Relaxed structures: Sr2H3NO6

In Sr2H3NO6, every Sr atom was replaced by Ca or Ba. Each began in the structure of Sr2H3NO6, and the atoms and the lattice relaxed within its symmetry.

Ca2H3NO6 (P-62m), relaxed in PBEsol (VASP):
{"group": "P-62m", "cell": {"a": 6.305, "c": 3.318}, "sites": [["Ca", "2d", "1/3", "2/3", 0.5], ["H", "3f", 0, 0.3037, 0], ["N", "1b", 0, 0, 0.5], ["O", "3f", 0, 0.4586, 0], ["O", "3g", 0, 0.8001, 0.5]]}

Ba2H3NO6 (P-62m), relaxed in r2SCAN (our DFT code):
{"group": "P-62m", "cell": {"a": 6.94, "c": 3.809}, "sites": [["Ba", "2d", "1/3", "2/3", 0.5], ["H", "3f", 0, 0.3092, 0], ["N", "1b", 0, 0, 0.5], ["O", "3f", 0, 0.4483, 0], ["O", "3g", 0, 0.8194, 0.5]]}

Ba2H3NO6 (P-62m), held on the lattice of Sr2H3NO6, relaxed in r2SCAN (our DFT code):
{"group": "P-62m", "cell": {"a": 6.597, "c": 3.555}, "sites": [["Ba", "2d", "1/3", "2/3", 0.5], ["H", "3f", 0, 0.2847, 0], ["N", "1b", 0, 0, 0.5], ["O", "3f", 0, 0.4303, 0], ["O", "3g", 0, 0.8111, 0.5]]}

Ba2H3NO6 (P-62m), held on the lattice of Sr2H3NO6, relaxed in PBEsol (VASP):
{"group": "P-62m", "cell": {"a": 6.573, "c": 3.529}, "sites": [["Ba", "2d", "1/3", "2/3", 0.5], ["H", "3f", 0, 0.2841, 0], ["N", "1b", 0, 0, 0.5], ["O", "3f", 0, 0.4325, 0], ["O", "3g", 0, 0.8088, 0.5]]}
